Rb4NiCr2O6 (C2/m)

The starting structure is that of K4Ni3O6 (C2/m), with the Ni on one of its sites replaced by Cr, and K replaced by Rb.

Method
VASP relaxed the atoms and the lattice in PBE+U, with PBE PAW potentials (O, Cr_pv, Ni_pv, Rb_sv), a 520 eV cutoff, Gaussian smearing of 0.05 eV, U = 3.7 eV on Cr d, U = 6.2 eV on Ni d and 4×3×3 k-points along the computed cell's own vectors. r2SCAN was run once at that geometry, with no U, from the same starting spins. Its potential for Cr has the 3p shell in the core. The spins are collinear and spin–orbit coupling is left out, so no moment has an orbital part. An atom's moment is the part within a sphere round it, so the atoms' moments needn't add up to the cell's. In a test, such moments on V to Ni lay typically 0.2 to 0.4 μB from measured ordered moments. In a test, a search of spin orders like the one below ended with antiparallel spins for three in four known antiferromagnets, and with parallel ones for seven in eight ferromagnets.

Computing times, on virtual CPUs of a shared Intel Xeon server
Method | k-points | Work | Runs | Total CPU time
PBE+U (VASP) | 4×3×3 | 1 cell of 26 atoms, relaxed | 11 | 39 h
r2SCAN (VASP) | 4×3×3 | 1 cell of 26 atoms, fixed geometry | 1 | 2.5 h
A total includes any relaxation, mostly from another method's geometry, and further runs for band edges, spin states, other properties or references, whose cells and meshes can differ.

A machine-learned potential finds that the relaxed structure, once disturbed, distorts and gains about 38 meV per atom or more. The PBE+U formation energy is against the pure elements, each relaxed by the same method but with no U on Cr or Ni. It includes the fitted corrections of Wang et al. (2021) that the Materials Project uses: −0.687 eV for each O, −1.999 eV for each Cr and −2.541 eV for each Ni. In a test on known compounds, such values lay typically 0.05 eV per atom from measured enthalpies, and over 0.18 in one case of ten. It doesn't show whether the crystal is stable against other compounds.

Results
Property | Method and value
Net spin moment of the 26-atom cell | PBE+U gives 0.00 μB, r2SCAN gives 0.00 μB
Formation energy | PBE+U gives −1.609 eV/atom
Volume | PBE+U gives 19.82 Å³ per atom

In PBE+U the state given has antiparallel spins that cancel, and a gap at the computed k-points. Its spins started with sizes of 4 μB on Cr. The cell was doubled to hold this order. The crystal was first relaxed from a start with parallel spins, and two other patterns of signs were then tried at that geometry. The lower lay 216 meV per atom of Cr below the first state, so it was relaxed in its turn and is the one given. The first had parallel spins, with a net moment of 12.00 μB for this cell. An order that wasn't tried may lie lower. The relaxation kept the symmetry of the atoms and their starting spins. Any distortions of under 0.02 Å were then averaged out.

Structure
The crystal is monoclinic (C2/m). Its 26-atom cell in JSON:
{"lattice_angstrom": [[0.0, 6.4828, 0.0], [0.2354, 0.0, -8.1561], [-9.7483, 0.0, 0.0853]], "species": ["O", "O", "O", "O", "O", "O", "O", "O", "O", "O", "O", "O", "Cr", "Cr", "Cr", "Cr", "Ni", "Ni", "Rb", "Rb", "Rb", "Rb", "Rb", "Rb", "Rb", "Rb"], "fractional": [[0.6981, 0.1603, 0.5614], [0.3019, 0.1603, 0.5614], [0.3019, 0.8397, 0.4386], [0.6981, 0.8397, 0.4386], [0.698, 0.5, 0.5], [0.302, 0.5, 0.5], [0.1981, 0.1603, 0.0614], [0.8019, 0.1603, 0.0614], [0.8019, 0.8397, 0.9386], [0.1981, 0.8397, 0.9386], [0.198, 0.5, 0.0], [0.802, 0.5, 0.0], [0.0, 0.3264, 0.0304], [0.0, 0.6736, 0.9696], [0.5, 0.3264, 0.5304], [0.5, 0.6736, 0.4696], [0.0, 0.0, 0.0], [0.5, 0.0, 0.5], [0.0, 0.6259, 0.331], [0.0, 0.3741, 0.669], [0.0, 0.0942, 0.3446], [0.0, 0.9058, 0.6554], [0.5, 0.6259, 0.831], [0.5, 0.3741, 0.169], [0.5, 0.0942, 0.8446], [0.5, 0.9058, 0.1554]]}

Spin moments in μB, in the same order of atoms:
PBE+U: 0.04 0.04 −0.04 −0.04 0.00 0.00 −0.04 −0.04 0.04 0.04 0.00 0.00 2.87 −2.87 −2.87 2.87 0.00 0.00 0.00 0.00 0.00 0.00 0.00 0.00 0.00 0.00
r2SCAN: 0.02 0.02 −0.02 −0.02 0.00 0.00 −0.02 −0.02 0.02 0.02 0.00 0.00 2.79 −2.79 −2.79 2.79 0.00 0.00 0.00 0.00 0.00 0.00 0.00 0.00 0.00 0.00